Computed properties of V4Se4BrCl3 (Cm)

This crystal was built from VTeBr (P21/m) by replacing Te by Se, then replacing 75% of the Br by Cl in an ordered pattern.

Method
We optimised the atoms and lattice with plane-wave rVV10 in the DFT code, keeping the symmetry. For comparison we relaxed it with the hybrid HSE06+D3(BJ).

Computing times, on virtual CPUs of a shared AMD EPYC server
Method | k-points | One run
rVV10 | 6×6×6 | 3.3 min on 2 CPUs
r2SCAN+D3(BJ) | 6×6×6 | 2.9 min on 2 CPUs
HSE06+D3(BJ) | 6×6×6 | 2.5 min on 16 CPUs
One run is the wall time to compute the 12-atom cell from scratch, at fixed geometry with those k-points, plus any analysis of its bands, orbitals and charges, which differs between methods.

A machine-learned potential finds that this structure, once disturbed, distorts and gains at least 19 meV per atom. The formation energy's elemental references include the Br2 molecule. HSE06+D3(BJ): In tests on layered crystals, this functional made a layer's own lattice about 1% too small, and put the layers about 3% too close. Bulk V4Se4BrCl3 was computed with parallel spins. At its relaxed geometry under rVV10, the lower of two antiparallel starts ends within 15 meV per magnetic atom, so the true order is left open. The geometry comes from the rVV10 functional, which tends to make lattice constants too large, by up to about 3%.

Properties
Property | Method and value
Band gap (eV) | rVV10 gives 0.37, HSE06+D3(BJ) gives 1.16
Formation energy (eV/atom) | rVV10 gives −1.004, HSE06+D3(BJ) gives −1.309
Spin moment per atom (μB) | rVV10 gives 0.67, HSE06+D3(BJ) gives 0.67
Volume per atom (Å³) | rVV10 gives 22.36, HSE06+D3(BJ) gives 20.67

In rVV10 the valence edge is mainly V d; the conduction edge is mainly V d. PBEsol+DMFT in the program w2dynamics has no result, as it moved more charge than its fixed density allows.

Stability
At 0 K, rVV10 finds no imaginary vibration at the zone centre.

Structure
Monoclinic, Cm (No. 8), with a = 12.118 Å, b = 7.246 Å, c = 8.567 Å, β = 134.5°
V 4b (0.2288, 0.252, 0.212), 2a (0.0166, 0, 0.786), 2a (0.5190, 0, 0.789)
Cl 4b (0.3110, 0.249, 0.584), 2a (0.9364, 0, 0.415)
Br 2a (0.4538, 0, 0.417)
Se 4b (0.2095, 0.250, 0.910), 2a (0.0393, 0, 0.092), 2a (0.5364, 0, 0.090)